Cubic Ti6Al2N from first principles

The starting structure is a calculated one from the Alexandria database (agm005776483).

How was it computed?
The geometry is from r2SCAN (our DFT code, 500 eV cutoff) under symmetry constraints. Values from the hybrid HSE06 (our DFT code), PBEsol (our DFT code) and the machine-learned potential MACE-MPA-0 follow a separate relaxation.

Computing times, on virtual CPUs of a shared AMD EPYC server
Method | k-points | One run
r2SCAN (our DFT code) | 8×8×8 | 30 s on 1 CPU
r2SCAN (VASP) | 8×8×8 | not given
PBEsol (our DFT code) | 8×8×8 | 17 s on 1 CPU
MS-PBEl (VASP) | 8×8×8 | not given
r2SCAN+D3(BJ) (our DFT code) | 8×8×8 | 18 s on 1 CPU
HSE06 (our DFT code) | 8×8×8 | 32 s on 8 CPUs
MACE-MPA-0 | n/a | under 1 s on 1 CPU
PBEsol+DMFT (w2dynamics) | 12×12×12 | not given
One run is the wall time to compute the 9-atom cell from scratch, at fixed geometry with those k-points, plus any analysis of its bands, orbitals and charges, which differs between methods. DMFT's k-points and times are for primitive cells, which can have fewer atoms, and one run covers its bands and all the iterations of its loop.

HSE06 tends to make a metal's bands too wide and its moments too large, so a GGA is often nearer to measurement. The density of states is a broadened average over interpolated bands, and can be 20% or more from the value at the Fermi level itself.

Where are the atoms?
The crystal is cubic, Fm-3m (No. 225), with a = 8.161 Å. Its sites are N 4a (0, 0, 0); Al 8c (1/4, 1/4, 1/4); Ti 24e (0, 0, 0.256).

What does the calculation predict?
Formation energy (eV/atom): r2SCAN gives −0.702, HSE06 gives −0.673, PBEsol gives −0.688, MACE-MPA-0 gives −0.674
Volume per atom (Å³): r2SCAN gives 15.10, HSE06 gives 14.93, PBEsol gives 14.78, MACE-MPA-0 gives 15.22
Bulk modulus (GPa): PBEsol gives 144, MACE-MPA-0 gives 143
Density of states at E_F (states/eV per atom): r2SCAN gives 1.26, HSE06 gives 0.98, PBEsol gives 1.34
Shear modulus (GPa): PBEsol gives 34, MACE-MPA-0 gives 49
Highest phonon at Γ (cm⁻¹): HSE06 gives 567, PBEsol gives 578, MACE-MPA-0 gives 416

It has no band gap in r2SCAN, and the states at the Fermi level are mainly Ti d. It has none in HSE06 either. Dynamical mean-field theory (PBEsol+DMFT in w2dynamics; U = 4.6 eV and J = 0.57 eV on Ti d; a static U of 6 eV on N p) describes the paramagnet at 600 K. Such results depend on U and J, and some true Mott insulators stay metals. The paramagnet is a Fermi liquid. It has a mass enhancement of 1.3 and no large unscreened d moment.

What is known of its stability?
At 0 K, PBEsol finds no imaginary vibration at the zone centre, though HSE06 finds it unstable, with imaginary vibration at the zone centre (down to 152i cm⁻¹).